Relaxed structures: Sr2MnFeO6

Biaxial strain was applied to Sr2MnFeO6 in the (001) plane. Positive strain is tensile. The atoms and the rest of the lattice relaxed, so that the only stress is the imposed one.

Sr2MnFeO6 (P4/mmm), -0.75% biaxial strain in the (001) plane, spin-polarized, relaxed in PBEsol (VASP):
{"group": "P4/mmm", "cell": {"a": 3.765, "c": 7.638}, "sites": [["Fe", "1c", 0.5, 0.5, 0], ["Mn", "1d", 0.5, 0.5, 0.5], ["O", "2e", 0, 0.5, 0.5], ["O", "2f", 0, 0.5, 0], ["O", "2h", 0.5, 0.5, 0.2495], ["Sr", "2g", 0, 0, 0.2507]]}

Sr2MnFeO6 (P4/mmm), +0.75% biaxial strain in the (001) plane, spin-polarized, relaxed in PBEsol (VASP):
{"group": "P4/mmm", "cell": {"a": 3.822, "c": 7.558}, "sites": [["Fe", "1c", 0.5, 0.5, 0], ["Mn", "1d", 0.5, 0.5, 0.5], ["O", "2e", 0, 0.5, 0.5], ["O", "2f", 0, 0.5, 0], ["O", "2h", 0.5, 0.5, 0.2487], ["Sr", "2g", 0, 0, 0.2505]]}

Sr2MnFeO6 (P4/mmm), +1.5% biaxial strain in the (001) plane, spin-polarized, relaxed in PBEsol (VASP):
{"group": "P4/mmm", "cell": {"a": 3.85, "c": 7.521}, "sites": [["Fe", "1c", 0.5, 0.5, 0], ["Mn", "1d", 0.5, 0.5, 0.5], ["O", "2e", 0, 0.5, 0.5], ["O", "2f", 0, 0.5, 0], ["O", "2h", 0.5, 0.5, 0.2484], ["Sr", "2g", 0, 0, 0.2503]]}

Sr2MnFeO6 (P4/mmm), +1.5% biaxial strain in the (001) plane, other dimensions held, spin-polarized, relaxed in PBEsol (VASP):
{"group": "P4/mmm", "cell": {"a": 3.85, "c": 7.597}, "sites": [["Fe", "1c", 0.5, 0.5, 0], ["Mn", "1d", 0.5, 0.5, 0.5], ["O", "2e", 0, 0.5, 0.5], ["O", "2f", 0, 0.5, 0], ["O", "2h", 0.5, 0.5, 0.2486], ["Sr", "2g", 0, 0, 0.2506]]}
